Crystal record: Nb2NiCo3 (P63/mmc)

This crystal was modelled from Nb2FeCo3 (P63/mmc) by replacing Fe by Ni.

Structure relaxed by r2SCAN in the program VASP. Relaxed separately: PBEsol (VASP) and the machine-learned potential PET-OMat-S.

Computing times, on virtual CPUs of a shared Intel Xeon server
Method | k-points | One run
r2SCAN (VASP) | 8×8×4 | 2.4 min on 8 CPUs
PBEsol (VASP) | 8×8×4 | 2.5 min on 2 CPUs
PET-OMat-S | n/a | under 1 s on 1 CPU
One run is the wall time to compute the 12-atom cell from scratch, at fixed geometry with those k-points, plus any analysis of its bands, orbitals and charges, which differs between methods.

The properties listed below are for a state with no moment on Co or Ni. The density of states is a broadened average over interpolated bands, and can be 20% or more from the value at the Fermi level itself.

Formation energy (eV/atom): r2SCAN gives −0.038, PBEsol gives −0.201, PET-OMat-S gives −0.146
Volume per atom (Å³): r2SCAN gives 12.45, PBEsol gives 12.26, PET-OMat-S gives 12.78
Bulk modulus (GPa): PET-OMat-S gives 195
Density of states within 0.4 eV of E_F (states/eV per atom): r2SCAN gives 1.42, PBEsol gives 1.49

It has no band gap in r2SCAN, and the states at the Fermi level are mainly Co d and Nb d.

At 0 K, PET-OMat-S finds it unstable, with imaginary vibration at the zone centre (down to 44i cm⁻¹).

The crystal is hexagonal (P63/mmc). Its primitive cell in extended XYZ format, in Å:
12
Lattice="4.7437 0 0 -2.3718 4.1081 0 0 0 7.6659" pbc="T T T"
Ni 0 0 0
Ni 0 0 3.833
Co 0 1.378 5.749
Co 1.178 3.419 5.749
Co -1.178 3.419 5.749
Co 2.372 2.73 1.916
Co 1.193 0.689 1.916
Co 3.55 0.689 1.916
Nb 2.372 1.369 7.185
Nb 0 2.739 0.48
Nb 0 2.739 3.352
Nb 2.372 1.369 4.313